Relaxed structures: CdSiN2

Superlattices of CdSiN2 and CdGeN2 were built with (001) interfaces. Each has n planes of Si and then n of Ge, and n was varied. Indices refer to the conventional cell of the ordered crystal (I-42d). Each stands free: its atoms and lattice relaxed, so the two kinds of layer share one in-plane lattice. The two pure crystals are given unstrained, in the same structure.

CdSiN2 (I-42d), relaxed in LAK (VASP):
{"group": "I-42d", "cell": {"a": 4.864, "c": 8.166}, "sites": [["Cd", "4a", 0, 0, 0], ["N", "8d", 0.1518, 0.75, 0.625], ["Si", "4b", 0, 0, 0.5]]}

CdSiN2 (I-42d), relaxed in TM (VASP):
{"group": "I-42d", "cell": {"a": 4.827, "c": 8.098}, "sites": [["Cd", "4a", 0, 0, 0], ["N", "8d", 0.1559, 0.75, 0.625], ["Si", "4b", 0, 0, 0.5]]}

Cd2SiGeN4 (I-4), 1 + 1 superlattice, relaxed in HSE06 (VASP):
{"group": "I-4", "cell": {"a": 4.853, "c": 8.406}, "sites": [["Cd", "2a", 0, 0, 0], ["Cd", "2c", 0, 0.5, 0.25], ["Ge", "2d", 0, 0.5, 0.75], ["N", "8g", 0.1689, 0.7591, 0.6203], ["Si", "2b", 0, 0, 0.5]]}

Cd2SiGeN4 (I-4), 1 + 1 superlattice, relaxed in PBEsol (VASP):
{"group": "I-4", "cell": {"a": 4.837, "c": 8.46}, "sites": [["Cd", "2a", 0, 0, 0], ["Cd", "2c", 0, 0.5, 0.25], ["Ge", "2d", 0, 0.5, 0.75], ["N", "8g", 0.1718, 0.7591, 0.6202], ["Si", "2b", 0, 0, 0.5]]}

Cd2SiGeN4 (I-4), 1 + 1 superlattice, relaxed in r2SCAN (VASP):
{"group": "I-4", "cell": {"a": 4.873, "c": 8.392}, "sites": [["Cd", "2a", 0, 0, 0], ["Cd", "2c", 0, 0.5, 0.25], ["Ge", "2d", 0, 0.5, 0.75], ["N", "8g", 0.1686, 0.7596, 0.62], ["Si", "2b", 0, 0, 0.5]]}

Cd2SiGeN4 (I-4), 1 + 1 superlattice, relaxed in LAK (VASP):
{"group": "I-4", "cell": {"a": 4.935, "c": 8.451}, "sites": [["Cd", "2a", 0, 0, 0], ["Cd", "2c", 0, 0.5, 0.25], ["Ge", "2d", 0, 0.5, 0.75], ["N", "8g", 0.1666, 0.7612, 0.6193], ["Si", "2b", 0, 0, 0.5]]}

Cd2SiGeN4 (I-4), 1 + 1 superlattice, relaxed in TM (VASP):
{"group": "I-4", "cell": {"a": 4.898, "c": 8.285}, "sites": [["Cd", "2a", 0, 0, 0], ["Cd", "2c", 0, 0.5, 0.25], ["Ge", "2d", 0, 0.5, 0.75], ["N", "8g", 0.1689, 0.7595, 0.62], ["Si", "2b", 0, 0, 0.5]]}

Cd2SiGeN4 (P2221), 2 + 2 superlattice, relaxed in PBEsol (VASP):
{"group": "P222_1", "cell": {"a": 4.838, "b": 8.476, "c": 4.831}, "sites": [["Cd", "2c", 0, 0.1182, 0.25], ["Cd", "2d", 0.5, 0.3679, 0.25], ["Ge", "2c", 0, 0.3698, 0.75], ["N", "2a", 0.3396, 0, 0.5], ["N", "2b", 0.1832, 0.5, 0.5], ["N", "4e", 0.257, 0.239, 0.9213], ["Si", "2d", 0.5, 0.1196, 0.75]]}

Cd2SiGeN4 (P2221), 2 + 2 superlattice, relaxed in r2SCAN (VASP):
{"group": "P222_1", "cell": {"a": 4.873, "b": 8.412, "c": 4.864}, "sites": [["Cd", "2c", 0, 0.1181, 0.25], ["Cd", "2d", 0.5, 0.3678, 0.25], ["Ge", "2c", 0, 0.3694, 0.75], ["N", "2a", 0.3429, 0, 0.5], ["N", "2b", 0.1801, 0.5, 0.5], ["N", "4e", 0.2574, 0.2385, 0.918], ["Si", "2d", 0.5, 0.1192, 0.75]]}

Cd2SiGeN4 (P2221), 2 + 2 superlattice, relaxed in LAK (VASP):
{"group": "P222_1", "cell": {"a": 4.934, "b": 8.48, "c": 4.922}, "sites": [["Cd", "2c", 0, 0.116, 0.25], ["Cd", "2d", 0.5, 0.3658, 0.25], ["Ge", "2c", 0, 0.3684, 0.75], ["N", "2a", 0.3466, 0, 0.5], ["N", "2b", 0.1798, 0.5, 0.5], ["N", "4e", 0.2583, 0.2362, 0.9158], ["Si", "2d", 0.5, 0.1182, 0.75]]}

Cd2SiGeN4 (P2221), 2 + 2 superlattice, relaxed in TM (VASP):
{"group": "P222_1", "cell": {"a": 4.89, "b": 8.325, "c": 4.882}, "sites": [["Cd", "2c", 0, 0.1175, 0.25], ["Cd", "2d", 0.5, 0.3673, 0.25], ["Ge", "2c", 0, 0.3692, 0.75], ["N", "2a", 0.3428, 0, 0.5], ["N", "2b", 0.1804, 0.5, 0.5], ["N", "4e", 0.2571, 0.2382, 0.9183], ["Si", "2d", 0.5, 0.1192, 0.75]]}

Cd2SiGeN4 (I-4), 3 + 3 superlattice, relaxed in HSE06 (VASP):
{"group": "I-4", "cell": {"a": 4.849, "c": 25.266}, "sites": [["Cd", "2a", 0, 0, 0], ["Cd", "2d", 0, 0.5, 0.75], ["Cd", "4e", 0, 0, 0.3288], ["Cd", "4f", 0, 0.5, 0.088], ["Ge", "2b", 0, 0, 0.5], ["Ge", "4f", 0, 0.5, 0.5868], ["N", "8g", 0.1567, 0.2488, 0.2103], ["N", "8g", 0.1683, 0.2436, 0.8694], ["N", "8g", 0.1806, 0.2486, 0.5437], ["Si", "2c", 0, 0.5, 0.25], ["Si", "4e", 0, 0, 0.1703]]}

Cd2SiGeN4 (I-4), 3 + 3 superlattice, relaxed in PBEsol (VASP):
{"group": "I-4", "cell": {"a": 4.835, "c": 25.428}, "sites": [["Cd", "2a", 0, 0, 0], ["Cd", "2d", 0, 0.5, 0.75], ["Cd", "4e", 0, 0, 0.329], ["Cd", "4f", 0, 0.5, 0.0879], ["Ge", "2b", 0, 0, 0.5], ["Ge", "4f", 0, 0.5, 0.5867], ["N", "8g", 0.1593, 0.2488, 0.2103], ["N", "8g", 0.1712, 0.2434, 0.8695], ["N", "8g", 0.184, 0.2486, 0.5436], ["Si", "2c", 0, 0.5, 0.25], ["Si", "4e", 0, 0, 0.1702]]}

Cd2SiGeN4 (I-4), 3 + 3 superlattice, relaxed in r2SCAN (VASP):
{"group": "I-4", "cell": {"a": 4.869, "c": 25.235}, "sites": [["Cd", "2b", 0, 0, 0.5], ["Cd", "2d", 0, 0.5, 0.75], ["Cd", "4e", 0, 0, 0.162], ["Cd", "4f", 0, 0.5, 0.0788], ["Ge", "2c", 0, 0.5, 0.25], ["Ge", "4e", 0, 0, 0.3369], ["N", "8g", 0.1558, 0.7488, 0.9604], ["N", "8g", 0.1679, 0.7432, 0.6192], ["N", "8g", 0.1811, 0.7485, 0.2937], ["Si", "2a", 0, 0, 0], ["Si", "4f", 0, 0.5, 0.5796]]}

Cd2SiGeN4 (I-4), 3 + 3 superlattice, relaxed in LAK (VASP):
{"group": "I-4", "cell": {"a": 4.931, "c": 25.421}, "sites": [["Cd", "2a", 0, 0, 0], ["Cd", "2d", 0, 0.5, 0.75], ["Cd", "4e", 0, 0, 0.3278], ["Cd", "4f", 0, 0.5, 0.089], ["Ge", "2b", 0, 0, 0.5], ["Ge", "4f", 0, 0.5, 0.5876], ["N", "8g", 0.1517, 0.2484, 0.2108], ["N", "8g", 0.1657, 0.2421, 0.8682], ["N", "8g", 0.1808, 0.2482, 0.5441], ["Si", "2c", 0, 0.5, 0.25], ["Si", "4e", 0, 0, 0.1711]]}

Cd2SiGeN4 (I-4), 3 + 3 superlattice, relaxed in TM (VASP):
{"group": "I-4", "cell": {"a": 4.886, "c": 24.996}, "sites": [["Cd", "2a", 0, 0, 0], ["Cd", "2d", 0, 0.5, 0.75], ["Cd", "4e", 0, 0, 0.3285], ["Cd", "4f", 0, 0.5, 0.0884], ["Ge", "2b", 0, 0, 0.5], ["Ge", "4f", 0, 0.5, 0.5869], ["N", "8g", 0.1558, 0.2487, 0.2104], ["N", "8g", 0.168, 0.2436, 0.8691], ["N", "8g", 0.1815, 0.2483, 0.5438], ["Si", "2c", 0, 0.5, 0.25], ["Si", "4e", 0, 0, 0.1704]]}

CdGeN2 (I-42d), relaxed in HSE06 (VASP):
{"group": "I-42d", "cell": {"a": 4.909, "c": 8.651}, "sites": [["Cd", "4a", 0, 0, 0], ["Ge", "4b", 0, 0, 0.5], ["N", "8d", 0.1801, 0.75, 0.625]]}

CdGeN2 (I-42d), relaxed in PBEsol (VASP):
{"group": "I-42d", "cell": {"a": 4.895, "c": 8.697}, "sites": [["Cd", "4a", 0, 0, 0], ["Ge", "4b", 0, 0, 0.5], ["N", "8d", 0.1834, 0.75, 0.625]]}

CdGeN2 (I-42d), relaxed in LAK (VASP):
{"group": "I-42d", "cell": {"a": 5.002, "c": 8.768}, "sites": [["Cd", "4a", 0, 0, 0], ["Ge", "4b", 0, 0, 0.5], ["N", "8d", 0.1803, 0.75, 0.625]]}

CdGeN2 (I-42d), relaxed in TM (VASP):
{"group": "I-42d", "cell": {"a": 4.952, "c": 8.539}, "sites": [["Cd", "4a", 0, 0, 0], ["Ge", "4b", 0, 0, 0.5], ["N", "8d", 0.1809, 0.75, 0.625]]}
